Relaxed structures: MgZnO2

Films of MgZnO2 with (10-10) faces were cut to different thicknesses. Each has the bulk's composition, and bare surfaces. Indices refer to the conventional cell of the ordered crystal (R-3m). On the cubic axes of the simpler crystal in which Mg and Zn aren't told apart, (10-10) is of the type {211}. The in-plane lattice was held at the bulk's, and all atoms relaxed.

The (10-10) surface of MgZnO2 (R-3m), 3.5 Å film, relaxed in PBE (VASP):
16
Lattice="14.8122 0 0 0 3.0416 0 0 0 15.6341" pbc="T T F"
O 5.637 0 6.647
O 12.942 0 6.72
Zn 4.322 1.521 6.723
Mg 11.705 1.521 6.836
O 2.327 1.521 7.058
O 9.606 1.521 7.06
Zn 0.164 1.521 7.278
Mg 7.444 1.521 7.304
Mg 2.431 0 8.33
Zn 9.711 0 8.356
O 0.269 0 8.574
O 7.548 0 8.576
Mg 12.982 0 8.799
Zn 5.553 0 8.911
O 11.745 1.521 8.914
O 4.237 1.521 8.987

The (10-10) surface of MgZnO2 (R-3m), 4.4 Å film, relaxed in PBE (VASP):
20
Lattice="14.8122 0 0 0 3.0416 0 0 0 16.5121" pbc="T T F"
Zn 5.698 1.521 5.992
O 3.877 1.521 6.526
O 6.673 0 6.766
Mg 11.168 1.521 6.764
O 1.115 1.521 6.868
Mg 2.345 0 6.961
O 9.304 1.521 7.4
O 11.953 0 7.469
Zn 4.84 0 7.993
Zn 0 1.521 8.256
Mg 7.406 1.521 8.256
Zn 9.973 0 8.519
O 2.859 0 9.043
O 5.508 1.521 9.112
Mg 12.467 0 9.551
O 13.697 1.521 9.644
O 8.139 0 9.746
Mg 3.644 1.521 9.749
O 10.935 1.521 9.986
Zn 9.115 1.521 10.52

The (10-10) surface of MgZnO2 (R-3m), 5.3 Å film, relaxed in PBE (VASP):
24
Lattice="14.8122 0 0 0 3.0416 0 0 0 17.3901" pbc="T T F"
O 12.602 0 5.784
Mg 11.403 1.521 6.134
Zn 13.992 1.521 6.083
O 9.43 1.521 6.449
O 0.817 1.521 6.763
O 6.295 0 7.147
Zn 4.989 1.521 7.279
Mg 1.891 0 7.519
Zn 9.922 0 7.63
Mg 7.604 1.521 7.568
O 3.256 1.521 7.787
O 11.344 1.521 8.41
O 8.406 0 8.98
O 1.681 0 9.603
Mg 12.146 0 9.822
Zn 9.827 1.521 9.76
Mg 3.046 1.521 9.871
Zn 14.761 0 10.111
O 13.454 1.521 10.243
O 4.12 0 10.627
O 10.32 0 10.941
Zn 5.757 0 11.307
Mg 8.347 0 11.256
O 7.148 1.521 11.606
